Relaxed structures: ZrCl3

In ZrCl3, one Cl atom in 18 was replaced by P or S. All runs used one cell of 24 atoms, in which the atoms and the lattice relaxed.

ZrCl3 (P63/mcm), relaxed in rev-vdW-DF2 (VASP):
{"group": "P6_3/mcm", "cell": {"a": 6.317, "c": 6.01}, "sites": [["Cl", "6g", 0, 0.3255, 0.25], ["Zr", "2b", 0, 0, 0]]}

ZrCl3 (P63/mcm), relaxed in LDA (SIESTA):
{"group": "P6_3/mcm", "cell": {"a": 6.124, "c": 5.935}, "sites": [["Cl", "6g", 0, 0.3313, 0.25], ["Zr", "2b", 0, 0, 0]]}

P substituting for Cl in ZrCl3 (P63/mcm), 1 in 18, relaxed in r2SCAN+D3(BJ) (VASP):
24
Lattice="-3.1534 -5.4641 6.1492 6.3471 0 6.1701 -3.1534 5.4641 6.1492" pbc="T T T"
Zr 0.046 0 3.183
Cl -2.084 -3.827 4.613
P 4.31 0 4.63
Cl -2.084 3.827 4.613
Cl 1.034 -1.795 4.669
Cl -2.022 0 4.665
Cl 1.034 1.795 4.669
Zr 0.031 0 6.114
Zr 6.152 0 6.173
Cl -0.975 -1.739 7.699
Cl 2.039 0 7.694
Cl -0.975 1.739 7.699
Zr 0.038 0 9.28
Cl 1.081 -1.778 10.714
Cl -2.005 0 10.734
Cl 1.081 1.778 10.714
Zr 0.066 0 12.203
Cl -0.954 -1.765 13.739
Cl -0.954 1.765 13.739
Cl 2.025 0 13.766
Cl -4.323 0 13.902
Cl 2.201 -3.701 13.976
Cl 2.201 3.701 13.976
Zr -0.153 0 15.392

P substituting for Cl in ZrCl3 (P63/mcm), 1 in 18, relaxed in rev-vdW-DF2 (VASP):
24
Lattice="-3.1467 -5.442 6.141 6.3301 0 6.1601 -3.1467 5.442 6.141" pbc="T T T"
Zr 0.038 0 3.155
Cl -2.064 -3.794 4.608
P 4.274 0 4.622
Cl -2.064 3.794 4.608
Cl 1.033 -1.788 4.661
Cl -2.027 0 4.656
Cl 1.033 1.788 4.661
Zr 0.024 0 6.118
Zr 6.15 0 6.155
Cl -0.986 -1.748 7.687
Cl 2.041 0 7.684
Cl -0.986 1.748 7.687
Zr 0.028 0 9.254
Cl 1.072 -1.776 10.7
Cl -2.012 0 10.723
Cl 1.072 1.776 10.7
Zr 0.059 0 12.208
Cl -0.955 -1.774 13.726
Cl 2.034 0 13.74
Cl -0.955 1.774 13.726
Cl 2.191 -3.668 13.949
Cl -4.298 0 13.89
Cl 2.191 3.668 13.949
Zr -0.143 0 15.381

P substituting for Cl in ZrCl3 (P63/mcm), 1 in 18, relaxed in LDA (SIESTA):
24
Lattice="-3.0501 -5.2732 6.0496 6.1441 0 6.0727 -3.0501 5.2732 6.0496" pbc="T T T"
Zr 0.032 0 3.098
Cl -1.967 -3.639 4.538
Cl -1.967 3.639 4.538
Cl 1.022 -1.755 4.595
Cl -2.003 0 4.587
P 4.097 0 4.557
Cl 1.022 1.755 4.595
Zr 0.016 0 6.044
Zr 5.982 0 6.059
Cl -0.982 -1.733 7.574
Cl 2.018 0 7.57
Cl -0.982 1.733 7.574
Zr 0.025 0 9.104
Cl 1.057 -1.751 10.541
Cl 1.057 1.751 10.541
Cl -1.983 0 10.571
Zr 0.06 0 12.039
Cl -0.932 -1.754 13.528
Cl 2.017 0 13.54
Cl -0.932 1.754 13.528
Cl 2.118 -3.519 13.744
Cl -4.129 0 13.68
Cl 2.118 3.519 13.744
Zr -0.118 0 15.164

S substituting for Cl in ZrCl3 (P63/mcm), 1 in 18, relaxed in r2SCAN+D3(BJ) (VASP):
24
Lattice="-3.1593 -5.4863 6.0492 6.3372 0 6.0587 -3.1593 5.4863 6.0492" pbc="T T T"
Zr 0.009 0 3.043
Cl -2.067 -3.771 4.534
S 4.308 0 4.55
Cl -2.067 3.771 4.534
Cl 1.014 -1.779 4.56
Cl -2.04 0 4.56
Cl 1.014 1.779 4.56
Zr 0.013 0 6.044
Zr 6.249 0 6.009
Cl -1.011 -1.763 7.566
Cl 2.047 0 7.568
Cl -1.011 1.763 7.566
Zr 0.011 0 9.087
Cl 1.033 -1.771 10.57
Cl -2.035 0 10.573
Cl 1.033 1.771 10.57
Zr 0.01 0 12.086
Cl -0.984 -1.786 13.573
Cl 2.028 0 13.56
Cl -0.984 1.786 13.573
Cl 2.182 -3.703 13.668
Cl -4.302 0 13.661
Cl 2.182 3.703 13.668
Zr -0.077 0 15.182

S substituting for Cl in ZrCl3 (P63/mcm), 1 in 18, relaxed in rev-vdW-DF2 (VASP):
24
Lattice="-3.1513 -5.4663 6.0577 6.3201 0 6.0666 -3.1513 5.4663 6.0577" pbc="T T T"
Zr 0.007 0 3.04
Cl -2.054 -3.749 4.541
Cl -2.054 3.749 4.541
Cl 1.014 -1.778 4.565
Cl -2.043 0 4.563
S 4.283 0 4.555
Cl 1.014 1.778 4.565
Zr 6.233 0 6.017
Zr 0.009 0 6.055
Cl -1.015 -1.766 7.577
Cl 2.048 0 7.577
Cl -1.015 1.766 7.577
Zr 0.009 0 9.097
Cl 1.033 -1.771 10.585
Cl -2.037 0 10.59
Cl 1.033 1.771 10.585
Zr 0.009 0 12.11
Cl -0.985 -1.791 13.595
Cl 2.033 0 13.579
Cl -0.985 1.791 13.595
Cl 2.172 -3.678 13.683
Cl -4.28 0 13.681
Cl 2.172 3.678 13.683
Zr -0.077 0 15.203

S substituting for Cl in ZrCl3 (P63/mcm), 1 in 18, relaxed in LDA (SIESTA):
24
Lattice="-3.0551 -5.2984 5.9747 6.1341 0 5.9871 -3.0551 5.2984 5.9747" pbc="T T T"
Zr 0.007 0 2.997
Cl -1.969 -3.605 4.478
Cl 1.004 -1.754 4.501
Cl -2.016 0 4.5
S 4.111 0 4.497
Cl 1.004 1.754 4.501
Cl -1.969 3.605 4.478
Zr 6.049 0 5.942
Zr 0.01 0 5.976
Cl -1.001 -1.745 7.475
Cl 2.025 0 7.474
Cl -1.001 1.745 7.475
Zr 0.011 0 8.972
Cl 1.023 -1.749 10.444
Cl -2.008 0 10.45
Cl 1.023 1.749 10.444
Zr 0.012 0 11.947
Cl -0.967 -1.769 13.414
Cl 2.012 0 13.402
Cl -0.967 1.769 13.414
Cl 2.097 -3.531 13.497
Cl -4.112 0 13.486
Cl 2.097 3.531 13.497
Zr -0.069 0 14.995
